Relaxed structures: MoCo2Al

One point defect at a time was put into MoCo2Al: Al-on-Co antisite; Mo-on-Co antisite; Co-on-Mo antisite. The perfect cell has 32 atoms. Its lattice was held, and the atoms relaxed.

MoCo2Al (Fm-3m), spin-polarized, relaxed in BEEF-vdW (VASP):
{"group": "Fm-3m", "cell": {"a": 5.902}, "sites": [["Al", "4b", 0, 0, 0.5], ["Co", "8c", 0.25, 0.25, 0.25], ["Mo", "4a", 0, 0, 0]]}

A neutral Al-on-Co antisite in MoCo2Al (Fm-3m), 32-atom cell, spin-polarized, relaxed in PBEsol (our DFT code):
{"group": "F-43m", "cell": {"a": 11.639}, "sites": [["Al", "4a", 0, 0, 0], ["Al", "16e", 0.1244, 0.1244, 0.3756], ["Al", "16e", 0.1291, 0.1291, 0.8709], ["Co", "4b", 0, 0, 0.5], ["Co", "4c", 0.25, 0.25, 0.25], ["Co", "4d", 0.25, 0.25, 0.75], ["Co", "24f", 0, 0, 0.2433], ["Co", "24g", 0.0027, 0.25, 0.75], ["Mo", "16e", 0.1229, 0.1229, 0.6229], ["Mo", "16e", 0.128, 0.128, 0.128]]}

A neutral Al-on-Co antisite in MoCo2Al (Fm-3m), 32-atom cell, spin-polarized, relaxed in BEEF-vdW (VASP) (doubtful):
{"group": "F-43m", "cell": {"a": 11.803}, "sites": [["Al", "4a", 0, 0, 0], ["Al", "16e", 0.1246, 0.1246, 0.3754], ["Al", "16e", 0.1285, 0.1285, 0.8715], ["Co", "4b", 0, 0, 0.5], ["Co", "4c", 0.25, 0.25, 0.25], ["Co", "4d", 0.25, 0.25, 0.75], ["Co", "24f", 0, 0, 0.2464], ["Co", "24g", 0.0007, 0.25, 0.75], ["Mo", "16e", 0.1241, 0.1241, 0.6241], ["Mo", "16e", 0.1265, 0.1265, 0.1265]]}

A neutral Mo-on-Co antisite in MoCo2Al (Fm-3m), 32-atom cell, spin-polarized, relaxed in PBEsol (our DFT code):
{"group": "F-43m", "cell": {"a": 11.639}, "sites": [["Al", "16e", 0.1249, 0.1249, 0.3751], ["Al", "16e", 0.1284, 0.1284, 0.8716], ["Co", "4b", 0, 0, 0.5], ["Co", "4c", 0.25, 0.25, 0.25], ["Co", "4d", 0.25, 0.25, 0.75], ["Co", "24f", 0, 0, 0.2511], ["Co", "24g", 0, 0.25, 0.75], ["Mo", "4a", 0, 0, 0], ["Mo", "16e", 0.1245, 0.1245, 0.6245], ["Mo", "16e", 0.1263, 0.1263, 0.1263]]}

A neutral Mo-on-Co antisite in MoCo2Al (Fm-3m), 32-atom cell, spin-polarized, relaxed in BEEF-vdW (VASP):
{"group": "F-43m", "cell": {"a": 11.803}, "sites": [["Al", "16e", 0.1249, 0.1249, 0.3751], ["Al", "16e", 0.1285, 0.1285, 0.8715], ["Co", "4b", 0, 0, 0.5], ["Co", "4c", 0.25, 0.25, 0.25], ["Co", "4d", 0.25, 0.25, 0.75], ["Co", "24f", 0, 0, 0.251], ["Co", "24g", 0, 0.25, 0.25], ["Mo", "4a", 0, 0, 0], ["Mo", "16e", 0.1244, 0.1244, 0.6244], ["Mo", "16e", 0.1259, 0.1259, 0.1259]]}

A neutral Co-on-Mo antisite in MoCo2Al (Fm-3m), 32-atom cell, spin-polarized, relaxed in PBEsol (our DFT code):
{"group": "Fm-3m", "cell": {"a": 11.639}, "sites": [["Al", "8c", 0.25, 0.25, 0.25], ["Al", "24e", 0, 0, 0.2464], ["Co", "4a", 0, 0, 0], ["Co", "32f", 0.1247, 0.1247, 0.3753], ["Co", "32f", 0.1251, 0.1251, 0.1251], ["Mo", "4b", 0, 0, 0.5], ["Mo", "24d", 0, 0.25, 0.25]]}

A neutral Co-on-Mo antisite in MoCo2Al (Fm-3m), 32-atom cell, spin-polarized, relaxed in BEEF-vdW (VASP):
{"group": "Fm-3m", "cell": {"a": 11.803}, "sites": [["Al", "8c", 0.25, 0.25, 0.25], ["Al", "24e", 0, 0, 0.2468], ["Co", "4a", 0, 0, 0], ["Co", "32f", 0.1247, 0.1247, 0.3753], ["Co", "32f", 0.1252, 0.1252, 0.1252], ["Mo", "4b", 0, 0, 0.5], ["Mo", "24d", 0, 0.25, 0.25]]}
